Relaxed structures: Zr2TaFe

The outermost plane of Fe on both faces of a (110) film of Zr2TaFe was replaced by Mn, Co or Ru. The film has 16 atoms in its cell. They relaxed, at the in-plane lattice that an earlier step gave it.

A (110) film of Zr2TaFe, about 9 Å thick, spin-polarized, relaxed in PBEsol:
16
Lattice="7.4181 0 0 0 4.3763 0 0 0 19.5643" pbc="T T F"
Zr 0.116 2.188 6.412
Zr 5.075 0 6.534
Fe 1.714 0 6.74
Ta 2.993 2.188 6.674
Zr 7.389 0 8.618
Fe 1.661 2.188 8.645
Zr 5.214 2.188 8.64
Ta 3.131 0 8.726
Ta 3.131 2.188 10.838
Fe 1.661 0 10.919
Zr 5.214 0 10.924
Zr 7.389 2.188 10.947
Fe 1.714 2.188 12.824
Ta 2.993 0 12.89
Zr 5.075 2.188 13.03
Zr 0.116 0 13.152

A (110) film of Zr2TaFe, about 9 Å thick, spin-polarized, relaxed in r2SCAN (doubtful):
16
Lattice="7.4181 0 0 0 4.3763 0 0 0 19.5643" pbc="T T F"
Zr 0.086 2.188 6.345
Zr 5.055 0 6.396
Fe 1.732 0 6.577
Ta 3.035 2.188 6.583
Zr 7.357 0 8.595
Fe 1.665 2.188 8.637
Zr 5.209 2.188 8.58
Ta 3.155 0 8.692
Fe 1.665 0 10.928
Ta 3.155 2.188 10.872
Zr 5.209 0 10.984
Zr 7.357 2.188 10.97
Ta 3.035 0 12.982
Fe 1.732 2.188 12.987
Zr 0.086 0 13.219
Zr 5.055 2.188 13.168

A (110) film of Zr2TaFe, about 9 Å thick, with Mn for the outermost Fe, relaxed in PBEsol:
16
Lattice="7.4181 0 0 0 4.3763 0 0 0 19.7404" pbc="T T F"
Zr 0.119 2.188 6.502
Zr 5.073 0 6.613
Ta 3.008 2.188 6.747
Mn 1.711 0 6.799
Zr 7.394 0 8.711
Fe 1.658 2.188 8.737
Zr 5.208 2.188 8.732
Ta 3.123 0 8.803
Ta 3.123 2.188 10.938
Fe 1.658 0 11.003
Zr 5.208 0 11.009
Zr 7.394 2.188 11.03
Mn 1.711 2.188 12.941
Ta 3.008 0 12.993
Zr 5.073 2.188 13.127
Zr 0.119 0 13.238

A (110) film of Zr2TaFe, about 9 Å thick, with Mn for the outermost Fe, relaxed in r2SCAN:
16
Lattice="7.4181 0 0 0 4.3763 0 0 0 19.7404" pbc="T T F"
Zr 0.128 2.188 6.404
Zr 5.061 0 6.522
Ta 3.005 2.188 6.699
Mn 1.716 0 6.764
Zr 7.384 0 8.678
Fe 1.653 2.188 8.732
Zr 5.215 2.188 8.694
Ta 3.133 0 8.787
Fe 1.653 0 11.009
Zr 5.215 0 11.046
Ta 3.133 2.188 10.953
Zr 7.384 2.188 11.062
Ta 3.005 0 13.041
Mn 1.716 2.188 12.976
Zr 5.061 2.188 13.219
Zr 0.128 0 13.336

A (110) film of Zr2TaFe, about 9 Å thick, with Co for the outermost Fe, relaxed in PBEsol:
16
Lattice="7.4181 0 0 0 4.3763 0 0 0 19.7404" pbc="T T F"
Zr 0.101 2.188 6.519
Zr 5.074 0 6.612
Co 1.736 0 6.818
Ta 2.993 2.188 6.776
Zr 7.376 0 8.706
Fe 1.649 2.188 8.713
Zr 5.22 2.188 8.711
Ta 3.146 0 8.829
Ta 3.146 2.188 10.912
Fe 1.649 0 11.027
Zr 5.22 0 11.03
Zr 7.376 2.188 11.035
Co 1.736 2.188 12.923
Ta 2.993 0 12.964
Zr 5.074 2.188 13.128
Zr 0.101 0 13.222

A (110) film of Zr2TaFe, about 9 Å thick, with Co for the outermost Fe, relaxed in r2SCAN:
16
Lattice="7.4181 0 0 0 4.3763 0 0 0 19.7404" pbc="T T F"
Zr 0.098 2.188 6.422
Zr 5.061 0 6.525
Ta 2.98 2.188 6.725
Co 1.734 0 6.799
Zr 7.368 0 8.673
Fe 1.658 2.188 8.713
Zr 5.23 2.188 8.67
Ta 3.164 0 8.816
Ta 3.164 2.188 10.925
Fe 1.658 0 11.027
Zr 5.23 0 11.071
Zr 7.368 2.188 11.068
Co 1.734 2.188 12.941
Ta 2.98 0 13.016
Zr 5.061 2.188 13.215
Zr 0.098 0 13.318

A (110) film of Zr2TaFe, about 9 Å thick, with Ru for the outermost Fe, relaxed in PBEsol:
16
Lattice="7.4181 0 0 0 4.3763 0 0 0 19.7404" pbc="T T F"
Zr 0.069 2.188 6.465
Zr 5.104 0 6.623
Ru 1.673 0 6.692
Ta 3.037 2.188 6.728
Zr 7.378 0 8.725
Fe 1.686 2.188 8.71
Zr 5.214 2.188 8.736
Ta 3.133 0 8.822
Ta 3.133 2.188 10.919
Fe 1.686 0 11.03
Zr 5.214 0 11.005
Zr 7.378 2.188 11.016
Ta 3.037 0 13.012
Ru 1.673 2.188 13.048
Zr 5.104 2.188 13.118
Zr 0.069 0 13.276

A (110) film of Zr2TaFe, about 9 Å thick, with Ru for the outermost Fe, relaxed in r2SCAN:
16
Lattice="7.4181 0 0 0 4.3763 0 0 0 19.7404" pbc="T T F"
Zr 0.064 2.188 6.352
Zr 5.093 0 6.532
Ru 1.671 0 6.664
Ta 3.03 2.188 6.68
Zr 7.37 0 8.689
Fe 1.691 2.188 8.709
Zr 5.226 2.188 8.7
Ta 3.148 0 8.81
Ta 3.148 2.188 10.931
Fe 1.691 0 11.032
Zr 5.226 0 11.041
Zr 7.37 2.188 11.051
Ta 3.03 0 13.06
Ru 1.671 2.188 13.076
Zr 5.093 2.188 13.209
Zr 0.064 0 13.388
